Relaxed structures: SnGe

The amount of P in SnGe was varied, by putting it in place of one Ge atom in cells of 28, 16 and 8 atoms. In each cell the atoms and the lattice relaxed.

SnGe (R-3m), relaxed in PBEsol+D3 (GPAW):
{"group": "R-3m", "cell": {"a": 4.305, "c": 21.104}, "sites": [["Ge", "6c", 0, 0, 0.0583], ["Sn", "6c", 0, 0, 0.4334]]}

SnGe (R-3m), relaxed in PBE+D3(BJ) (CP2K):
{"group": "R-3m", "cell": {"a": 4.356, "c": 21.325}, "sites": [["Ge", "6c", 0, 0, 0.0581], ["Sn", "6c", 0, 0, 0.4332]]}

P substituting for Ge in SnGe (R-3m), 7.14% P, relaxed in PBEsol (VASP):
{"group": "R3", "cell": {"a": 11.441, "c": 21.201}, "sites": [["Ge", "3a", 0, 0, 0.7696], ["Ge", "9b", 0.0469, 0.8084, 0.4387], ["Ge", "9b", 0.0474, 0.808, 0.3226], ["Ge", "9b", 0.1422, 0.429, 0.7738], ["Ge", "9b", 0.1453, 0.4275, 0.6576], ["P", "3a", 0, 0, 0.656], ["Sn", "3a", 0, 0, 0.1481], ["Sn", "3a", 0, 0, 0.2811], ["Sn", "9b", 0.0479, 0.8098, 0.8133], ["Sn", "9b", 0.0507, 0.8129, 0.9471], ["Sn", "9b", 0.1441, 0.4313, 0.2814], ["Sn", "9b", 0.1442, 0.4313, 0.1473]]}

P substituting for Ge in SnGe (R-3m), 7.14% P, relaxed in PBE+D3(BJ) (CP2K):
{"group": "R3", "cell": {"a": 11.527, "c": 21.349}, "sites": [["Ge", "3a", 0, 0, 0.7694], ["Ge", "9b", 0.0469, 0.8084, 0.4386], ["Ge", "9b", 0.0473, 0.8079, 0.3226], ["Ge", "9b", 0.1421, 0.429, 0.7739], ["Ge", "9b", 0.1454, 0.4275, 0.6577], ["P", "3a", 0, 0, 0.656], ["Sn", "3a", 0, 0, 0.1483], ["Sn", "3a", 0, 0, 0.2811], ["Sn", "9b", 0.0479, 0.8099, 0.8133], ["Sn", "9b", 0.0508, 0.8131, 0.9471], ["Sn", "9b", 0.1439, 0.4312, 0.2813], ["Sn", "9b", 0.1443, 0.4314, 0.1473]]}

P substituting for Ge in SnGe (R-3m), 12.5% P, relaxed in PBEsol (VASP):
{"group": "R3m", "cell": {"a": 8.647, "c": 21.21}, "sites": [["Ge", "3a", 0, 0, 0.9441], ["Ge", "9b", 0.0026, 0.5013, 0.057], ["Ge", "9b", 0.1672, 0.3344, 0.2746], ["P", "3a", 0, 0, 0.0586], ["Sn", "3a", 0, 0, 0.4333], ["Sn", "3a", 0, 0, 0.5664], ["Sn", "9b", 0.0015, 0.5007, 0.4333], ["Sn", "9b", 0.1673, 0.3347, 0.901]]}

P substituting for Ge in SnGe (R-3m), 12.5% P, relaxed in PBEsol+D3 (GPAW):
{"group": "R3m", "cell": {"a": 8.604, "c": 21.11}, "sites": [["Ge", "3a", 0, 0, 0.944], ["Ge", "9b", 0.0022, 0.5011, 0.0573], ["Ge", "9b", 0.1671, 0.3342, 0.2744], ["P", "3a", 0, 0, 0.059], ["Sn", "3a", 0, 0, 0.4334], ["Sn", "3a", 0, 0, 0.5662], ["Sn", "9b", 0.0011, 0.5006, 0.4335], ["Sn", "9b", 0.1671, 0.3343, 0.9007]]}

P substituting for Ge in SnGe (R-3m), 12.5% P, relaxed in PBE+D3(BJ) (CP2K):
{"group": "R3m", "cell": {"a": 8.713, "c": 21.353}, "sites": [["Ge", "3a", 0, 0, 0.9442], ["Ge", "9b", 0.0026, 0.5013, 0.0569], ["Ge", "9b", 0.1672, 0.3345, 0.2746], ["P", "3a", 0, 0, 0.0586], ["Sn", "3a", 0, 0, 0.4333], ["Sn", "3a", 0, 0, 0.5663], ["Sn", "9b", 0.0016, 0.5008, 0.4333], ["Sn", "9b", 0.1673, 0.3346, 0.901]]}

P substituting for Ge in SnGe (R-3m), 25% P, relaxed in PBEsol (VASP):
8
Lattice="-2.191 3.7949 0 2.191 3.7949 0 2.191 -1.265 -13.616" pbc="T T T"
Ge 0 2.53 -12.399
Sn 2.191 3.795 -11.549
Sn 2.191 3.795 -8.712
Ge 2.191 1.265 -7.926
P 0 5.06 -5.575
Sn 0 2.53 -4.949
Sn 0 2.53 -2.101
Ge 2.191 3.795 -1.253

P substituting for Ge in SnGe (R-3m), 25% P, relaxed in PBE+D3(BJ) (CP2K):
8
Lattice="-2.2081 3.8246 0 2.2081 3.8246 0 2.2081 -1.2749 -13.7128" pbc="T T T"
Ge 0 2.55 -12.488
Sn 2.208 3.825 -11.632
Sn 2.208 3.825 -8.776
Ge 2.208 1.275 -7.981
P 0 5.099 -5.614
Sn 0 2.55 -4.982
Sn 0 2.55 -2.116
Ge 2.208 3.825 -1.263
